Relaxed structures: InGaN2

In InGaN2, every Ga atom was replaced by B, Al or Sc. Each began in the structure of InGaN2, and the atoms and the lattice relaxed within its symmetry.

InScN2 (P3m1), held on the lattice of InGaN2, relaxed in PBEsol (VASP):
{"group": "P3m1", "cell": {"a": 3.354, "c": 5.501}, "sites": [["In", "1b", "1/3", "2/3", 0.5056], ["N", "1a", 0, 0, 0.3678], ["N", "1b", "1/3", "2/3", 0.8886], ["Sc", "1a", 0, 0, 0.998]]}
